Relaxed structures: NiSi

Biaxial strain was applied to NiSi in the (001) plane. Positive strain is tensile. The atoms and the rest of the lattice relaxed, so that the only stress is the imposed one.

NiSi (P213), relaxed in LDA (CP2K):
{"group": "P2_13", "cell": {"a": 4.424}, "sites": [["Ni", "4a", 0.1488, 0.1488, 0.1488], ["Si", "4a", 0.1542, 0.3458, 0.6542]]}

NiSi (P213), -1.6% biaxial strain in the (001) plane, relaxed in PBE (VASP):
{"group": "P2_12_12_1", "cell": {"a": 4.446, "b": 4.446, "c": 4.627}, "sites": [["Ni", "4a", 0.1417, 0.1552, 0.1499], ["Si", "4a", 0.148, 0.3413, 0.6533]]}

NiSi (P213), -1.6% biaxial strain in the (001) plane, relaxed in LDA (CP2K):
{"group": "P2_12_12_1", "cell": {"a": 4.353, "b": 4.353, "c": 4.542}, "sites": [["Ni", "4a", 0.1393, 0.1584, 0.1496], ["Si", "4a", 0.1474, 0.3387, 0.6533]]}

NiSi (P213), -0.8% biaxial strain in the (001) plane, relaxed in PBE (VASP):
{"group": "P2_12_12_1", "cell": {"a": 4.482, "b": 4.482, "c": 4.568}, "sites": [["Ni", "4a", 0.1454, 0.1514, 0.1496], ["Si", "4a", 0.1509, 0.3443, 0.6538]]}

NiSi (P213), -0.8% biaxial strain in the (001) plane, relaxed in LDA (CP2K):
{"group": "P2_12_12_1", "cell": {"a": 4.388, "b": 4.388, "c": 4.48}, "sites": [["Ni", "4a", 0.1442, 0.1527, 0.1497], ["Si", "4a", 0.1509, 0.3428, 0.6543]]}

NiSi (P213), +0.8% biaxial strain in the (001) plane, relaxed in PBE (VASP):
{"group": "P2_12_12_1", "cell": {"a": 4.469, "b": 4.554, "c": 4.554}, "sites": [["Ni", "4a", 0.1468, 0.1525, 0.1465], ["Si", "4a", 0.1526, 0.3436, 0.6517]]}

NiSi (P213), +0.8% biaxial strain in the (001) plane, relaxed in LDA (CP2K):
{"group": "P2_12_12_1", "cell": {"a": 4.368, "b": 4.459, "c": 4.459}, "sites": [["Ni", "4a", 0.1463, 0.1542, 0.1459], ["Si", "4a", 0.1529, 0.3421, 0.6517]]}

NiSi (P213), +1.6% biaxial strain in the (001) plane, relaxed in PBE (VASP):
{"group": "P2_12_12_1", "cell": {"a": 4.411, "b": 4.591, "c": 4.591}, "sites": [["Ni", "4a", 0.1421, 0.1603, 0.1449], ["Si", "4a", 0.1494, 0.3391, 0.6492]]}

NiSi (P213), +1.6% biaxial strain in the (001) plane, relaxed in r2SCAN (VASP):
{"group": "P2_12_12_1", "cell": {"a": 4.357, "b": 4.536, "c": 4.536}, "sites": [["Ni", "4a", 0.1424, 0.1605, 0.1449], ["Si", "4a", 0.1492, 0.3397, 0.6484]]}

NiSi (P213), +1.6% biaxial strain in the (001) plane, relaxed in LDA (CP2K):
{"group": "P2_12_12_1", "cell": {"a": 4.311, "b": 4.495, "c": 4.495}, "sites": [["Ni", "4a", 0.141, 0.1623, 0.1446], ["Si", "4a", 0.1494, 0.3375, 0.6493]]}

NiSi (P213), +1.6% biaxial strain in the (001) plane, other dimensions held, relaxed in PBE (VASP):
{"group": "P2_12_12_1", "cell": {"a": 4.518, "b": 4.591, "c": 4.591}, "sites": [["Ni", "4a", 0.1462, 0.151, 0.1463], ["Si", "4a", 0.1529, 0.3438, 0.6525]]}

NiSi (P213), +1.6% biaxial strain in the (001) plane, other dimensions held, relaxed in LDA (CP2K):
{"group": "P2_12_12_1", "cell": {"a": 4.424, "b": 4.495, "c": 4.495}, "sites": [["Ni", "4a", 0.146, 0.152, 0.1458], ["Si", "4a", 0.1535, 0.3428, 0.6528]]}
